Computed properties of Au2GeCO (Amm2)

The starting structure is that of Au2PbP2 (Cmcm), with P replaced by equal parts of C and O and Pb replaced by Ge in one ordered arrangement.

We optimised the atoms and lattice with plane-wave PBEsol in VASP, keeping the symmetry.

Computing times, on virtual CPUs of a shared server
Method | k-points | One run
PBEsol (VASP) | 3×12×12 | 2.7 min on 6 CPUs
LAK (VASP) | 3×12×12 | 7.2 min on 8 CPUs
One run is the wall time to compute the 10-atom cell from scratch, at fixed geometry with those k-points, plus any analysis of its bands, orbitals and charges, which differs between methods.

A machine-learned potential finds that this structure, once disturbed, distorts and gains at least 370 meV per atom. Relaxed with PBEsol (Quantum ESPRESSO) in place of PBEsol (VASP), this cell has proportions that differ by 8%, so its geometry is uncertain. The density of states is a broadened average over interpolated bands, and can be 20% or more from the value at the Fermi level itself. The formation energy's elemental references include diamond-cubic C.

The crystal is orthorhombic (Amm2). Its primitive cell in fractional coordinates:
a, b, c = 10.956, 5.216, 5.216 Å; α, β, γ = 28.59°, 90°, 90°
C 0.1911 0.7923 0.7923
C 0.8089 0.7923 0.7923
O 0.7557 0.2296 0.2296
O 0.2443 0.2296 0.2296
Ge 0.5 0.4625 0.4625
Ge 0 0.5284 0.5284
Au 0.2442 0.9914 0.9914
Au 0.5 0.2006 0.2006
Au 0.7558 0.9914 0.9914
Au 0 0.7821 0.7821

Property | PBEsol
Formation energy (eV/atom) | 0.386
Volume per atom (Å³) | 14.27
Density of states at E_F (states/eV per atom) | 0.27

It has no band gap in PBEsol. The machine-learned potential MACE-MPA-0 has no result, as it relaxes the crystal to another structure.

In PBEsol it is unstable against its elements.